Relaxed structures: Ga2SnTe

In Ga2SnTe, a fraction x of the Te atoms was replaced by S. Every composition used one cell of 8 atoms with 2 of these sites, and the atoms and the lattice relaxed.

Ga2SnTe (I-42d), relaxed in HSE06 (our DFT code):
{"group": "I-42d", "cell": {"a": 6.206, "c": 12.524}, "sites": [["Ga", "8d", 0.2316, 0.75, 0.125], ["Sn", "4a", 0, 0, 0], ["Te", "4b", 0, 0, 0.5]]}

Ga2SnTe (I-42d), relaxed in TM (VASP):
{"group": "I-42d", "cell": {"a": 6.144, "c": 12.432}, "sites": [["Ga", "8d", 0.2333, 0.75, 0.125], ["Sn", "4a", 0, 0, 0], ["Te", "4b", 0, 0, 0.5]]}

Ga2SnTe (I-42d), relaxed in HSEsol+SOC (our DFT code):
{"group": "I-42d", "cell": {"a": 6.135, "c": 12.37}, "sites": [["Ga", "8d", 0.2322, 0.75, 0.125], ["Sn", "4a", 0, 0, 0], ["Te", "4b", 0, 0, 0.5]]}

Ga2SnTe (I-42d), relaxed in LDA (CP2K):
{"group": "I-42d", "cell": {"a": 6.1, "c": 12.294}, "sites": [["Ga", "8d", 0.2307, 0.75, 0.125], ["Sn", "4a", 0, 0, 0], ["Te", "4b", 0, 0, 0.5]]}

Ga4Sn2TeS (I-4), relaxed in PBEsol (our DFT code):
{"group": "I-4", "cell": {"a": 5.999, "c": 12.04}, "sites": [["Ga", "8g", 0.2286, 0.2536, 0.8673], ["S", "2d", 0, 0.5, 0.75], ["Sn", "2a", 0, 0, 0], ["Sn", "2c", 0, 0.5, 0.25], ["Te", "2b", 0, 0, 0.5]]}

Ga4Sn2TeS (I-4), relaxed in r2SCAN+SOC (our DFT code):
{"group": "I-4", "cell": {"a": 6.014, "c": 12.12}, "sites": [["Ga", "8g", 0.2291, 0.2515, 0.8676], ["S", "2d", 0, 0.5, 0.75], ["Sn", "2a", 0, 0, 0], ["Sn", "2c", 0, 0.5, 0.25], ["Te", "2b", 0, 0, 0.5]]}

Ga4Sn2TeS (I-4), relaxed in TM (VASP):
{"group": "I-4", "cell": {"a": 5.981, "c": 12.013}, "sites": [["Ga", "8g", 0.2294, 0.2519, 0.8666], ["S", "2d", 0, 0.5, 0.75], ["Sn", "2a", 0, 0, 0], ["Sn", "2c", 0, 0.5, 0.25], ["Te", "2b", 0, 0, 0.5]]}

Ga4Sn2TeS (I-4), relaxed in HSEsol+SOC (our DFT code):
{"group": "I-4", "cell": {"a": 5.959, "c": 11.99}, "sites": [["Ga", "8g", 0.229, 0.2526, 0.8675], ["S", "2d", 0, 0.5, 0.75], ["Sn", "2a", 0, 0, 0], ["Sn", "2c", 0, 0.5, 0.25], ["Te", "2b", 0, 0, 0.5]]}

Ga4Sn2TeS (I-4), relaxed in LDA (CP2K):
{"group": "I-4", "cell": {"a": 5.925, "c": 11.91}, "sites": [["Ga", "8g", 0.2286, 0.2515, 0.8675], ["S", "2d", 0, 0.5, 0.75], ["Sn", "2a", 0, 0, 0], ["Sn", "2c", 0, 0.5, 0.25], ["Te", "2b", 0, 0, 0.5]]}

Ga2SnS (I-42d), relaxed in PBEsol (our DFT code):
{"group": "I-42d", "cell": {"a": 5.811, "c": 11.699}, "sites": [["Ga", "8d", 0.2272, 0.75, 0.625], ["S", "4b", 0, 0, 0.5], ["Sn", "4a", 0, 0, 0]]}

Ga2SnS (I-42d), relaxed in r2SCAN (our DFT code):
{"group": "I-42d", "cell": {"a": 5.826, "c": 11.787}, "sites": [["Ga", "8d", 0.2295, 0.75, 0.625], ["S", "4b", 0, 0, 0.5], ["Sn", "4a", 0, 0, 0]]}

Ga2SnS (I-42d), relaxed in r2SCAN+SOC (our DFT code):
{"group": "I-42d", "cell": {"a": 5.824, "c": 11.785}, "sites": [["Ga", "8d", 0.2296, 0.75, 0.625], ["S", "4b", 0, 0, 0.5], ["Sn", "4a", 0, 0, 0]]}

Ga2SnS (I-42d), relaxed in TM (VASP):
{"group": "I-42d", "cell": {"a": 5.812, "c": 11.644}, "sites": [["Ga", "8d", 0.2286, 0.75, 0.625], ["S", "4b", 0, 0, 0.5], ["Sn", "4a", 0, 0, 0]]}

Ga2SnS (I-42d), relaxed in HSEsol+SOC (our DFT code):
{"group": "I-42d", "cell": {"a": 5.773, "c": 11.659}, "sites": [["Ga", "8d", 0.2283, 0.75, 0.625], ["S", "4b", 0, 0, 0.5], ["Sn", "4a", 0, 0, 0]]}

Ga2SnS (I-42d), relaxed in LDA (CP2K):
{"group": "I-42d", "cell": {"a": 5.74, "c": 11.566}, "sites": [["Ga", "8d", 0.2291, 0.75, 0.625], ["S", "4b", 0, 0, 0.5], ["Sn", "4a", 0, 0, 0]]}
